Crystal record: Pr2Cr17B3 (R-3m)

The starting structure is that of Y2Fe17C3 (R-3m), with Y replaced by Pr, Fe replaced by Cr, and C replaced by B.

VASP relaxed the atoms and the lattice in PBE, with PBE PAW potentials (B, Cr_pv, Pr_3), a 520 eV cutoff, Gaussian smearing of 0.1 eV and 4×4×4 k-points along the computed cell's own vectors. The spins are collinear and spin–orbit coupling is left out, so no moment has an orbital part. An atom's moment is the part within a sphere round it, so the atoms' moments needn't add up to the cell's.

Computing times, on virtual CPUs of a shared Intel Xeon server
Method | k-points | Work | Runs | Total CPU time
PBE (VASP) | 4×4×4 | 1 cell of 22 atoms, relaxed | 3 | 2.3 h
A total includes any relaxation, mostly from another method's geometry, and further runs for band edges, spin states, other properties or references, whose cells and meshes can differ.

The 4f electrons of Pr are frozen in the core, as in Pr³⁺, so no computed moment includes theirs. By Hund's rules the free ion has 3.2 μB, from spin and orbit together, and a crystal's field can lower that. The PBE formation energy is against the pure elements, each relaxed by the same method, and has no fitted corrections. In a test on known compounds, such values lay typically 0.05 eV per atom from measured enthalpies, and over 0.18 in one case of ten.

The crystal is trigonal (R-3m). Its 22-atom cell in POSCAR format:
Pr2Cr17B3
1.0
4.4737 2.5829 4.1994
-4.4737 2.5829 4.1994
0 -5.1658 4.1994
B Cr Pr
3 17 2
Direct
0.5 0.5 0
0.5 0 0.5
0 0.5 0.5
0 0 0.5
0 0.5 0
0.5 0 0
0.2761 0.7239 0
0.7239 0 0.2761
0 0.2761 0.7239
0.2761 0 0.7239
0 0.7239 0.2761
0.7239 0.2761 0
0.3258 0.3258 0.8682
0.3258 0.8682 0.3258
0.8682 0.3258 0.3258
0.6742 0.6742 0.1318
0.6742 0.1318 0.6742
0.1318 0.6742 0.6742
0.9044 0.9044 0.9044
0.0956 0.0956 0.0956
0.6466 0.6466 0.6466
0.3534 0.3534 0.3534

Spin moments in μB, without the 4f electrons of Pr, in the same order of atoms:
PBE: 0.00 0.00 0.00 0.00 0.00 0.00 0.00 0.00 0.00 0.00 0.00 0.00 0.00 0.00 0.00 0.00 0.00 0.00 0.00 0.00 0.00 0.00

Property | Method and value
Net spin moment of the 22-atom cell, without the 4f electrons of Pr | PBE gives 0.00 μB
Formation energy | PBE gives 0.176 eV/atom
Volume | PBE gives 13.23 Å³ per atom

In PBE the state given has no atom with a moment of 0.1 μB or more, and no gap or one of under 0.1 eV. Its spins started with sizes of 3 μB on Cr. The crystal was relaxed from a start with parallel spins. No antiparallel start was tried, and one might keep its moments. The relaxation kept the symmetry of the atoms and their starting spins. Any distortions of under 0.02 Å were then averaged out.

As the formation energy is positive, the crystal is unstable against its elements in this method.